Computed properties of Ti6Al2C (P-62m)

Ti6Al2C was built from Ti6Ga2C (P-62m) by replacing Ga by Al.

Method
Structure relaxed by r2SCAN in our DFT code. Relaxed separately: the hybrid HSE06 (our DFT code).

Computing times, on virtual CPUs of a shared AMD EPYC server
Method | k-points | One run
r2SCAN (our DFT code) | 5×5×10 | 36 s on 1 CPU
r2SCAN+SOC (our DFT code) | 5×5×10 | 80 s on 1 CPU
HSE12s (our DFT code) | 5×5×10 | 66 s on 4 CPUs
HSE06 (our DFT code) | 5×5×10 | 79 s on 4 CPUs
One run is the wall time to compute the 9-atom cell from scratch, at fixed geometry with those k-points, plus any analysis of its bands, orbitals and charges, which differs between methods.

The formation energy's elemental references include diamond-cubic C. The resistivity is only the part that phonons cause in a perfect, ordered crystal, by the Boltzmann equation with harmonic phonons and no thermal expansion. In tests, half of 74 compounds measured 1.1 to 2 times r2SCAN's value, or 1.2 to 2.1 times PBEsol's, in part from their defects. A quarter measured more, carbides often several times as much, and a few about a third less than was computed. With a mean free path under about 3 nm a real metal's resistivity begins to saturate. That is left out, and may be why PBEsol puts titanium's and vanadium's about 25% high. Vanadium's is 60% high in r2SCAN, which makes its coupling too strong. The mean over directions is the inverse of the mean conductivity, and is near a polycrystal's value. HSE06 tends to make a metal's bands too wide and its moments too large, so a GGA is often nearer to measurement.

Properties
Method | Formation energy (eV/atom) | Volume per atom (Å³) | Resistivity from phonons at 300 K (mean over directions), in μΩ cm
r2SCAN | −0.420 | 15.03 | 45.8
HSE06 | −0.420 | 14.84 | n/a

It has no band gap in r2SCAN, and the states at the Fermi level are mainly Ti d. It has none in HSE12s or HSE06 either. GAM in the program VASP disagrees on the formation energy, giving −0.267 eV/atom.

Stability
At 0 K, r2SCAN finds no imaginary vibration in a supercell of 144 atoms, though the machine-learned potential MACE-MPA-0 finds it unstable against strain.

Structure
data_Ti6Al2C
_symmetry_space_group_name_H-M 'P-62m'
_symmetry_Int_Tables_number 189
_cell_length_a 7.038
_cell_length_b 7.038
_cell_length_c 3.153
_cell_angle_alpha 90
_cell_angle_beta 90
_cell_angle_gamma 120
loop_
_atom_site_label
_atom_site_fract_x
_atom_site_fract_y
_atom_site_fract_z
C1 0 0 0.5
Ti1 0 0.2315 0
Ti2 0 0.6105 0.5
Al1 0.3333 0.6667 0